Relaxed structures: Mn3FeSi4

In Mn3FeSi4, one Fe atom in 4 was replaced by Ru or Au. All runs used one cell of 32 atoms, in which the atoms and the lattice relaxed.

Mn3FeSi4 (R3), spin-polarized, relaxed in PBEsol (our DFT code):
{"group": "R3", "cell": {"a": 6.304, "c": 7.689}, "sites": [["Fe", "3a", 0, 0, 0.4832], ["Mn", "9b", 0.0924, 0.6827, 0.6667], ["Si", "3a", 0, 0, 0.7747], ["Si", "9b", 0.0414, 0.2721, 0.2361]]}

Mn3FeSi4 (R3), spin-polarized, relaxed in HSE06 (our DFT code) (doubtful):
{"group": "R3", "cell": {"a": 6.566, "c": 7.892}, "sites": [["Fe", "3a", 0, 0, 0.4869], ["Mn", "9b", 0.0947, 0.6896, 0.6645], ["Si", "3a", 0, 0, 0.772], ["Si", "9b", 0.0401, 0.267, 0.2379]]}

Mn3FeSi4 (R3), spin-polarized, relaxed in HISS (our DFT code) (doubtful):
{"group": "R3", "cell": {"a": 6.618, "c": 7.912}, "sites": [["Fe", "3a", 0, 0, 0.5134], ["Mn", "9b", 0.0233, 0.7626, 0.0027], ["Si", "3a", 0, 0, 0.2307], ["Si", "9b", 0.1061, 0.3978, 0.4272]]}

Ru substituting for Fe in Mn3FeSi4 (R3), 1 in 4, spin-polarized, relaxed in PBEsol (our DFT code):
{"group": "R3", "cell": {"a": 12.661, "c": 7.73}, "sites": [["Fe", "9b", 0.0002, 0.4999, 0.4833], ["Mn", "9b", 0.0077, 0.1294, 0.0011], ["Mn", "9b", 0.008, 0.6288, 0.9997], ["Mn", "9b", 0.0384, 0.2143, 0.3314], ["Mn", "9b", 0.1736, 0.46, 0.3349], ["Ru", "3a", 0, 0, 0.4853], ["Si", "3a", 0, 0, 0.784], ["Si", "9b", 0.0511, 0.3542, 0.5703], ["Si", "9b", 0.0552, 0.852, 0.5696], ["Si", "9b", 0.1379, 0.1178, 0.2321], ["Si", "9b", 0.146, 0.6964, 0.5683], ["Si", "9b", 0.1667, 0.8327, 0.1077]]}

Ru substituting for Fe in Mn3FeSi4 (R3), 1 in 4, spin-polarized, relaxed in r2SCAN (VASP) (doubtful):
{"group": "R3", "cell": {"a": 12.906, "c": 7.842}, "sites": [["Fe", "9b", 0, 0.4999, 0.516], ["Mn", "9b", 0.0476, 0.7048, 0.3337], ["Mn", "9b", 0.0492, 0.2067, 0.3319], ["Mn", "9b", 0.1292, 0.0097, 0.9991], ["Mn", "9b", 0.1543, 0.4495, 0.3355], ["Ru", "3a", 0, 0, 0.5165], ["Si", "3a", 0, 0, 0.22], ["Si", "9b", 0, 0.5009, 0.2284], ["Si", "9b", 0.02, 0.8845, 0.7657], ["Si", "9b", 0.021, 0.387, 0.7616], ["Si", "9b", 0.0317, 0.8126, 0.0967], ["Si", "9b", 0.1861, 0.7232, 0.0975]]}

Au substituting for Fe in Mn3FeSi4 (R3), 1 in 4, spin-polarized, relaxed in PBEsol (our DFT code):
{"group": "R3", "cell": {"a": 12.689, "c": 7.772}, "sites": [["Au", "3a", 0, 0, 0.4802], ["Fe", "9b", 0.0005, 0.4998, 0.4848], ["Mn", "9b", 0.008, 0.6284, 0.0005], ["Mn", "9b", 0.0081, 0.1303, 0.0021], ["Mn", "9b", 0.0383, 0.2132, 0.3308], ["Mn", "9b", 0.173, 0.4605, 0.3369], ["Si", "3a", 0, 0, 0.7925], ["Si", "9b", 0.0496, 0.3551, 0.5712], ["Si", "9b", 0.062, 0.8497, 0.5724], ["Si", "9b", 0.1429, 0.1233, 0.2224], ["Si", "9b", 0.1459, 0.6951, 0.5671], ["Si", "9b", 0.1681, 0.8318, 0.1091]]}

Au substituting for Fe in Mn3FeSi4 (R3), 1 in 4, spin-polarized, relaxed in r2SCAN (VASP) (doubtful):
{"group": "R3", "cell": {"a": 12.912, "c": 7.904}, "sites": [["Au", "3a", 0, 0, 0.4777], ["Fe", "9b", 0.0001, 0.4989, 0.4861], ["Mn", "9b", 0.0094, 0.6278, 0.0019], ["Mn", "9b", 0.0101, 0.1304, 0.001], ["Mn", "9b", 0.0386, 0.2155, 0.3323], ["Mn", "9b", 0.1755, 0.46, 0.3368], ["Si", "3a", 0, 0, 0.7878], ["Si", "9b", 0.052, 0.3546, 0.5728], ["Si", "9b", 0.0642, 0.8493, 0.5737], ["Si", "9b", 0.1411, 0.1223, 0.2197], ["Si", "9b", 0.1464, 0.6968, 0.5688], ["Si", "9b", 0.1666, 0.8313, 0.1067]]}

Au substituting for Fe in Mn3FeSi4 (R3), 1 in 4, spin-polarized, relaxed in HSE06 (our DFT code) (doubtful):
{"group": "R3", "cell": {"a": 13.255, "c": 8.012}, "sites": [["Au", "3a", 0, 0, 0.4786], ["Fe", "9b", 0.1664, 0.3343, 0.8246], ["Mn", "9b", 0.0097, 0.1318, 0.9964], ["Mn", "9b", 0.0135, 0.63, 0.9986], ["Mn", "9b", 0.037, 0.2143, 0.3315], ["Mn", "9b", 0.1779, 0.4615, 0.3368], ["Si", "3a", 0, 0, 0.7843], ["Si", "9b", 0.0514, 0.353, 0.5748], ["Si", "9b", 0.0642, 0.8495, 0.5766], ["Si", "9b", 0.1384, 0.1209, 0.2188], ["Si", "9b", 0.1452, 0.6964, 0.5694], ["Si", "9b", 0.1651, 0.3334, 0.1064]]}
